Magnetic moments of Fe8Zn5B4 (Cmmm)

The starting structure is that of Rh8Zn5B4 (Cmmm), with Rh replaced by Fe.

VASP relaxed the atoms and the lattice in PBE, with PBE PAW potentials (B, Fe_pv, Zn), a 520 eV cutoff, Gaussian smearing of 0.1 eV and 4×4×10 k-points along the computed cell's own vectors. The spins are collinear and spin–orbit coupling is left out, so no moment has an orbital part. An atom's moment is the part within a sphere round it, so the atoms' moments needn't add up to the cell's. In a test, such moments on V to Ni lay typically 0.2 to 0.4 μB from measured ordered moments. In a test, a search of spin orders like the one below ended with antiparallel spins for three in four known antiferromagnets, and with parallel ones for seven in eight ferromagnets.

Computing times, on virtual CPUs of a shared server
Method | k-points | Work | Runs | Total CPU time
PBE (VASP) | 4×4×10 | 1 cell of 17 atoms, relaxed | 6 | 3.8 h
A total includes any relaxation, mostly from another method's geometry, and further runs for band edges, spin states, other properties or references, whose cells and meshes can differ.

The PBE formation energy is against the pure elements, each relaxed by the same method, and has no fitted corrections. In a test on known compounds, such values lay typically 0.05 eV per atom from measured enthalpies, and over 0.18 in one case of ten. It doesn't show whether the crystal is stable against other compounds.

The crystal is orthorhombic (Cmmm). Its 17-atom cell in JSON:
{"lattice_angstrom": [[4.1794, -7.7002, 0.0], [4.1794, 7.7002, 0.0], [0.0, 0.0, 2.7563]], "species": ["B", "B", "B", "B", "Fe", "Fe", "Fe", "Fe", "Fe", "Fe", "Fe", "Fe", "Zn", "Zn", "Zn", "Zn", "Zn"], "fractional": [[0.4746, 0.1665, 0.5], [0.1665, 0.4746, 0.5], [0.5254, 0.8335, 0.5], [0.8335, 0.5254, 0.5], [0.6326, 0.3674, 0.0], [0.3674, 0.6326, 0.0], [0.9274, 0.7281, 0.0], [0.0726, 0.2719, 0.0], [0.5, 0.0, 0.0], [0.2719, 0.0726, 0.0], [0.7281, 0.9274, 0.0], [0.0, 0.5, 0.0], [0.2136, 0.7864, 0.5], [0.7864, 0.2136, 0.5], [0.354, 0.354, 0.5], [0.0, 0.0, 0.5], [0.646, 0.646, 0.5]]}

Spin moments in μB, in the same order of atoms:
PBE: −0.06 −0.06 −0.06 −0.06 −0.13 −0.13 1.54 1.54 1.56 1.54 1.54 1.56 −0.03 −0.03 −0.02 −0.04 −0.02

Property | Method and value
Net spin moment of the 17-atom cell | PBE gives 8.61 μB
Formation energy | PBE gives −0.063 eV/atom
Volume | PBE gives 10.44 Å³ per atom

In PBE the state given has parallel spins, and no gap or one of under 0.1 eV. Its spins started with sizes of 3 μB on Fe. The crystal was first relaxed from a start with parallel spins, and two other patterns of signs were then tried at that geometry. The first state is the one given. The nearest other had antiparallel spins that cancel, and lay 6 meV per atom of Fe above it. So small a difference leaves the true order open. The relaxation kept the symmetry of the atoms and their starting spins. Any distortions of under 0.02 Å were then averaged out.